Relaxed structures: MoO3

In MoO3, one O atom in 24 (site 3 of 3) was replaced by Si or Ge. All runs used one cell of 32 atoms, in which the atoms and the lattice relaxed.

Si substituting for O (site 3 of 3) in MoO3 (P21/m), 1 in 24, spin-polarized, relaxed in r2SCAN+rVV10:
32
Lattice="0 -7.4367 0 2.0819 -3.7183 6.9125 -7.7614 3.7183 0.1489" pbc="T T T"
O -0.065 -6.542 0.866
O -0.065 -2.754 0.866
O -3.896 -2.801 1.018
O -3.896 0.942 1.018
O -5.868 -4.648 1.111
O -1.928 -4.648 1.283
O -2.006 -0.93 1.296
Mo 0.043 -4.648 1.448
O -5.841 -0.93 1.358
Mo -0.206 -0.93 1.485
Mo -3.717 -4.648 1.584
Mo -3.972 -0.93 1.597
O 0.072 -8.366 3.133
O 0.006 -4.648 3.106
O -3.903 -4.648 3.241
O -3.847 -0.93 3.253
O -1.869 -6.466 3.802
O -1.869 -2.83 3.802
O -5.835 -2.654 3.951
O -5.835 0.795 3.951
Mo -1.81 -6.435 5.458
Mo -1.81 -2.861 5.458
Mo -5.896 -6.493 5.607
Mo -5.896 -2.803 5.607
O 0.049 -6.47 5.736
O 0.049 -2.826 5.736
O -3.841 -6.84 5.803
O -3.841 -2.456 5.803
O -1.977 -4.648 5.999
O -2.008 -8.366 6.114
O -5.633 -4.648 6.094
Si -3.759 -0.93 6.401

Si substituting for O (site 3 of 3) in MoO3 (P21/m), 1 in 24, spin-polarized, relaxed in rVV10:
32
Lattice="0 -7.5128 0 2.1127 -3.7564 7.0833 -7.8598 3.7564 0.1476" pbc="T T T"
O -0.07 -6.609 0.878
O -0.07 -2.782 0.878
O -5.936 -4.696 1.122
O -3.942 -2.827 1.051
O -3.942 0.948 1.051
O -1.952 -4.696 1.331
O -2.035 -0.939 1.344
O -5.917 -0.939 1.39
Mo 0.042 -4.696 1.482
Mo -0.212 -0.939 1.512
Mo -3.763 -4.696 1.628
Mo -4.024 -0.939 1.641
O 0.086 -8.452 3.178
O 0.012 -4.696 3.163
O -3.96 -4.696 3.305
O -3.907 -0.939 3.32
O -1.883 -6.546 3.907
O -1.883 -2.845 3.907
O -5.911 -2.683 4.06
O -5.911 0.805 4.06
Mo -1.826 -6.502 5.585
Mo -1.826 -2.889 5.585
Mo -5.968 -6.558 5.738
Mo -5.968 -2.833 5.738
O -3.889 -6.927 5.939
O 0.052 -6.528 5.875
O 0.052 -2.863 5.875
O -3.889 -2.464 5.939
O -2.012 -4.696 6.127
O -5.705 -4.696 6.241
O -2.014 -8.452 6.272
Si -3.782 -0.939 6.572
